Relaxed structures: V3Ni2

Films of V3Ni2 with (110) faces were cut to different thicknesses. Each has the bulk's composition, and bare surfaces. Indices refer to the conventional cell of the ordered crystal (I4/mmm). On the cubic axes of the simpler crystal in which V and Ni aren't told apart, (110) is of the type {100}. The in-plane lattice was held at the bulk's, and all atoms relaxed.

V3Ni2 (I4/mmm), relaxed in PBEsol (Quantum ESPRESSO):
{"group": "I4/mmm", "cell": {"a": 2.489, "c": 18.939}, "sites": [["Ni", "4e", 0, 0, 0.4036], ["V", "2a", 0, 0, 0], ["V", "4e", 0, 0, 0.195]]}

The (110) surface of V3Ni2 (I4/mmm), 3.5 Å film, relaxed in r2SCAN (VASP):
10
Lattice="3.5433 0 0 -1.7717 9.5286 0 0 0 14.7611" pbc="T T F"
V 1.772 0 6.538
Ni 0 1.812 6.624
V 1.772 3.708 6.573
V 0 5.82 6.573
Ni 1.772 7.716 6.624
Ni 1.772 1.812 8.137
Ni 0 7.716 8.137
V 0 0 8.223
V 0 3.708 8.188
V 1.772 5.82 8.188

The (110) surface of V3Ni2 (I4/mmm), 3.5 Å film, relaxed in PBEsol (Quantum ESPRESSO):
10
Lattice="3.5197 0 0 -1.7599 9.4705 0 0 0 14.7611" pbc="T T F"
V 1.76 0 6.548
Ni 0 1.809 6.625
V 1.76 3.7 6.576
V 0 5.771 6.576
Ni 1.76 7.662 6.625
Ni 1.76 1.809 8.136
Ni 0 7.662 8.136
V 0 0 8.214
V 0 3.7 8.185
V 1.76 5.771 8.185

The (110) surface of V3Ni2 (I4/mmm), 5.3 Å film, relaxed in r2SCAN (VASP):
15
Lattice="3.5433 0 0 -1.7717 9.5286 0 0 0 16.5221" pbc="T T F"
V 1.772 0 6.538
Ni 0 1.822 6.576
V 1.772 3.701 6.581
V 0 5.827 6.581
Ni 1.772 7.706 6.576
V 0 0 8.261
Ni 1.772 1.826 8.261
V 0 3.706 8.261
V 1.772 5.822 8.261
Ni 0 7.702 8.261
Ni 0 1.822 9.947
V 1.772 3.701 9.941
V 0 5.827 9.941
Ni 1.772 7.706 9.947
V 1.772 0 9.984

The (110) surface of V3Ni2 (I4/mmm), 5.3 Å film, relaxed in PBEsol (Quantum ESPRESSO):
15
Lattice="3.5197 0 0 -1.7599 9.4705 0 0 0 16.5221" pbc="T T F"
V 1.76 0 6.55
Ni 0 1.817 6.576
V 1.76 3.689 6.597
V 0 5.782 6.597
Ni 1.76 7.654 6.576
V 0 0 8.261
Ni 1.76 1.812 8.261
V 0 3.684 8.261
V 1.76 5.787 8.261
Ni 0 7.659 8.261
Ni 0 1.817 9.946
V 1.76 3.689 9.925
V 0 5.782 9.925
Ni 1.76 7.654 9.946
V 1.76 0 9.972

The (110) surface of V3Ni2 (I4/mmm), 7.0 Å film, relaxed in r2SCAN (VASP):
20
Lattice="3.5433 0 0 -1.7717 9.5286 0 0 0 18.2832" pbc="T T F"
V 1.772 0 6.492
Ni 0 1.838 6.576
V 1.772 3.747 6.55
V 0 5.782 6.55
Ni 1.772 7.69 6.576
V 0 0 8.238
Ni 1.772 1.824 8.24
Ni 0 7.704 8.24
V 0 3.697 8.259
V 1.772 5.832 8.259
V 1.772 0 10.045
Ni 0 1.824 10.043
V 1.772 3.697 10.024
V 0 5.832 10.024
Ni 1.772 7.704 10.043
Ni 1.772 1.838 11.707
V 0 3.747 11.733
V 1.772 5.782 11.733
Ni 0 7.69 11.707
V 0 0 11.791

The (110) surface of V3Ni2 (I4/mmm), 7.0 Å film, relaxed in PBEsol (Quantum ESPRESSO):
20
Lattice="3.5197 0 0 -1.7599 9.4705 0 0 0 18.2832" pbc="T T F"
V 1.76 0 6.512
Ni 0 1.825 6.585
V 1.76 3.731 6.567
V 0 5.739 6.567
Ni 1.76 7.645 6.585
Ni 1.76 1.815 8.244
Ni 0 7.656 8.244
V 0 0 8.251
V 0 3.676 8.263
V 1.76 5.794 8.263
V 1.76 0 10.033
Ni 0 1.815 10.039
V 1.76 3.676 10.02
V 0 5.794 10.02
Ni 1.76 7.656 10.039
Ni 1.76 1.825 11.698
V 0 3.731 11.717
V 1.76 5.739 11.717
Ni 0 7.645 11.698
V 0 0 11.771
